Relaxed structures: In2Ga2PAs3

Superlattices of In2Ga2PAs3 and In2Al2PAs3 were built with (0001) interfaces. Each has n planes of Ga and then n of Al, and n was varied. Each stands free: its atoms and lattice relaxed, so the two kinds of layer share one in-plane lattice. The two pure crystals are given unstrained, in the same structure.

In2AlGaPAs3 (R3m), 1 + 1 superlattice, relaxed in PBE (Quantum ESPRESSO):
{"group": "R3m", "cell": {"a": 4.168, "c": 41.056}, "sites": [["Al", "3a", 0, 0, 0.4357], ["As", "3a", 0, 0, 0.2522], ["As", "3a", 0, 0, 0.4959], ["As", "3a", 0, 0, 0.9985], ["Ga", "3a", 0, 0, 0.9381], ["In", "3a", 0, 0, 0.1872], ["In", "3a", 0, 0, 0.6898], ["P", "3a", 0, 0, 0.7528]]}

In2AlGaPAs3 (R3m), 2 + 2 superlattice, relaxed in PBE (Quantum ESPRESSO):
{"group": "R3m", "cell": {"a": 4.171, "c": 82.128}, "sites": [["Al", "3a", 0, 0, 0.4689], ["Al", "3a", 0, 0, 0.718], ["As", "3a", 0, 0, 0.1262], ["As", "3a", 0, 0, 0.248], ["As", "3a", 0, 0, 0.4989], ["As", "3a", 0, 0, 0.6262], ["As", "3a", 0, 0, 0.7481], ["As", "3a", 0, 0, 0.9994], ["Ga", "3a", 0, 0, 0.2178], ["Ga", "3a", 0, 0, 0.9691], ["In", "3a", 0, 0, 0.0937], ["In", "3a", 0, 0, 0.345], ["In", "3a", 0, 0, 0.5936], ["In", "3a", 0, 0, 0.8446], ["P", "3a", 0, 0, 0.3765], ["P", "3a", 0, 0, 0.876]]}

In2AlGaPAs3 (P3m1), 3 + 3 superlattice, relaxed in PBE (Quantum ESPRESSO):
{"group": "P3m1", "cell": {"a": 4.171, "c": 41.052}, "sites": [["Al", "1a", 0, 0, 0.4353], ["Al", "1b", "1/3", "2/3", 0.2713], ["Al", "1c", "2/3", "1/3", 0.1029], ["As", "1a", 0, 0, 0.2527], ["As", "1a", 0, 0, 0.4954], ["As", "1a", 0, 0, 0.9989], ["As", "1b", "1/3", "2/3", 0.3314], ["As", "1b", "1/3", "2/3", 0.585], ["As", "1b", "1/3", "2/3", 0.8296], ["As", "1c", "2/3", "1/3", 0.163], ["As", "1c", "2/3", "1/3", 0.6647], ["As", "1c", "2/3", "1/3", 0.9192], ["Ga", "1a", 0, 0, 0.9385], ["Ga", "1b", "1/3", "2/3", 0.7691], ["Ga", "1c", "2/3", "1/3", 0.6042], ["In", "1a", 0, 0, 0.1877], ["In", "1a", 0, 0, 0.6894], ["In", "1b", "1/3", "2/3", 0.0236], ["In", "1b", "1/3", "2/3", 0.52], ["In", "1c", "2/3", "1/3", 0.3561], ["In", "1c", "2/3", "1/3", 0.8542], ["P", "1a", 0, 0, 0.7521], ["P", "1b", "1/3", "2/3", 0.0867], ["P", "1c", "2/3", "1/3", 0.419]]}

In2Al2PAs3 (R3m), relaxed in PBE (Quantum ESPRESSO):
{"group": "R3m", "cell": {"a": 4.164, "c": 40.988}, "sites": [["Al", "3a", 0, 0, 0.0621], ["Al", "3a", 0, 0, 0.5643], ["As", "3a", 0, 0, 0.0019], ["As", "3a", 0, 0, 0.504], ["As", "3a", 0, 0, 0.7474], ["In", "3a", 0, 0, 0.3104], ["In", "3a", 0, 0, 0.8126], ["P", "3a", 0, 0, 0.2473]]}
